Relaxed structures: BiSbGa2Te6

In BiSbGa2Te6, one Te atom in 18 (site 4 of 6) was replaced by As or I. All runs used one cell of 30 atoms, in which the atoms and the lattice relaxed.

BiSbGa2Te6 (P1), relaxed in PBE+D3(BJ) (GPAW):
30
Lattice="-6.9685 4.2618 0.6435 -6.9522 -8.4955 0.6349 3.7473 0.0022 10.4662" pbc="T T T"
Te -6.602 -4.235 1.035
Te -6.607 0.018 1.037
Te -13.565 -4.226 1.675
Bi -1.379 -2.119 2
Bi -8.336 -6.363 2.638
Bi -8.342 -2.11 2.641
Ga -5.191 -4.237 3.291
Ga -5.197 0.015 3.294
Ga -12.155 -4.228 3.931
Te -2.653 -4.247 3.874
Te -2.659 0.005 3.876
Te -9.616 -4.238 4.514
Te -6.152 -6.363 4.665
Te -6.157 -2.111 4.667
Te -6.162 2.142 4.67
Te -0.493 0.002 6.786
Te -7.45 -4.241 7.424
Te -7.456 0.012 7.427
Te -4.068 -6.369 7.608
Te -4.074 -2.117 7.611
Te -4.079 2.136 7.614
Ga -1.523 -2.124 8.113
Ga -1.529 2.129 8.115
Ga -8.487 -2.114 8.753
Sb 1.626 0 8.787
Sb -5.332 -4.243 9.424
Sb -5.337 0.009 9.427
Te -0.047 -2.129 10.316
Te -0.052 2.123 10.319
Te -7.01 -2.12 10.957

As substituting for Te (site 4 of 6) in BiSbGa2Te6 (P1), 1 in 18, relaxed in PBE+D3(BJ) (GPAW):
30
Lattice="-7.0156 4.1973 0.5953 -7.003 -8.3817 0.6503 3.7962 -0.0481 10.2634" pbc="T T T"
Te -6.616 -4.251 0.94
Te -6.64 -0.05 0.914
Te -13.632 -4.244 1.561
Bi -1.339 -2.144 1.953
Bi -8.36 -2.162 2.579
Bi -8.273 -6.331 2.693
Ga -5.189 -0.035 3.162
Ga -5.274 -4.431 3.3
Te -2.694 -4.255 3.789
Te -2.662 -0.053 3.824
Ga -12.285 -4.027 3.929
Te -9.706 -4.228 4.438
Te -6.136 -2.151 4.54
Te -6.149 2.084 4.531
As -6.238 -6.316 4.592
Te -0.467 0.015 6.618
Te -7.476 -4.222 7.23
Te -7.51 -0.012 7.223
Te -4.103 -6.294 7.42
Te -4.07 -2.092 7.458
Te -4.078 2.132 7.458
Ga -1.514 -2.084 7.949
Ga -1.523 2.098 7.976
Ga -8.56 -2.127 8.544
Sb 1.638 0.026 8.659
Sb -5.404 0.003 9.242
Sb -5.368 -4.206 9.268
Te -0.06 -2.076 10.181
Te -0.07 2.132 10.186
Te -7.085 -2.088 10.775

I substituting for Te (site 4 of 6) in BiSbGa2Te6 (P1), 1 in 18, relaxed in PBE+D3(BJ) (GPAW):
30
Lattice="-7.1435 4.3415 0.3495 -7.0908 -8.5956 0.3476 4.2153 -0.0165 9.8426" pbc="T T T"
Te -6.889 -4.341 0.524
Te -6.781 0.09 0.562
Te -13.987 -4.2 0.877
Bi -1.289 -2.121 1.901
Ga -4.847 -3.651 2.13
Bi -8.456 -2.101 2.191
Bi -8.333 -6.409 2.343
Ga -11.922 -4.917 2.455
Ga -5.222 0.056 2.807
Te -2.714 -4.301 3.589
Te -2.714 -0.012 3.673
I -5.874 -6.477 4.027
Te -9.831 -4.228 3.95
Te -6.117 -2.168 4.038
Te -6.078 2.258 4.087
Te -0.436 0.027 6.466
Te -7.503 -4.362 6.726
Te -7.482 0.05 6.683
Te -3.847 -6.404 6.843
Te -3.899 2.141 6.769
Te -3.914 -2.15 6.856
Ga -1.4 -2.189 7.763
Ga -8.461 -2.165 7.97
Sb 2.069 -0.054 7.978
Ga -1.462 2.182 7.958
Sb -5.249 -4.237 8.592
Sb -5.23 -0.035 8.576
Te 0.37 -2.142 9.847
Te 0.49 2.091 9.956
Te -6.846 -2.119 10.131
